Hexagonal NaLiO2 from first principles

This crystal was derived from NaLiS2 (P63/mmc; itself made from NaS by substitution) by replacing S by O.

How was it computed?
We optimised the atoms and lattice with plane-wave r2SCAN in our DFT code, keeping the symmetry. We then ran the hybrid HSEsol (VASP) on the result. For comparison we relaxed it with PBEsol (our DFT code) and the machine-learned potential SevenNet-l3i5.

Computing times, on virtual CPUs of a shared Intel Xeon (Granite Rapids) server
Method | k-points | One run
r2SCAN (our DFT code) | 8×8×3 | 15 s on 1 CPU
r2SCAN (VASP) | 8×8×3 | not given
PBEsol (our DFT code) | 8×8×3 | 6.7 s on 1 CPU
rSCAN (Quantum ESPRESSO) | 8×8×3 | not given
HSEsol (VASP) | 5×5×2 | not given
SevenNet-l3i5 | n/a | under 1 s on 1 CPU
One run is the wall time to compute the 8-atom cell from scratch, at fixed geometry with those k-points, plus any analysis of its bands, orbitals and charges, which differs between methods.

A machine-learned potential finds that this structure, once disturbed, distorts and gains at least 97 meV per atom.

Where are the atoms?
data_NaLiO2
_symmetry_space_group_name_H-M 'P63/mmc'
_symmetry_Int_Tables_number 194
_cell_length_a 3.557
_cell_length_b 3.557
_cell_length_c 7.516
_cell_angle_alpha 90
_cell_angle_beta 90
_cell_angle_gamma 120
loop_
_atom_site_label
_atom_site_fract_x
_atom_site_fract_y
_atom_site_fract_z
Li1 0 0 0
Na1 0.3333 0.6667 0.25
O1 0.6667 0.3333 0.146

What does the calculation predict?
Band gap (eV): r2SCAN gives 2.83, HSEsol gives 4.31, PBEsol gives 2.21
Formation energy (eV/atom): r2SCAN gives −1.202, PBEsol gives −1.113, SevenNet-l3i5 gives −1.084
Volume per atom (Å³): r2SCAN gives 10.29, PBEsol gives 10.33, SevenNet-l3i5 gives 10.83
Harmonic-mean electron mass (m_e): r2SCAN gives 1.223, PBEsol gives 1.314
Highest TO phonon at Γ (cm⁻¹): PBEsol gives 738, SevenNet-l3i5 gives 814

In r2SCAN the valence edge is mainly O p; the conduction edge is mainly O p.

What is known of its stability?
At 0 K, PBEsol finds it unstable against strain.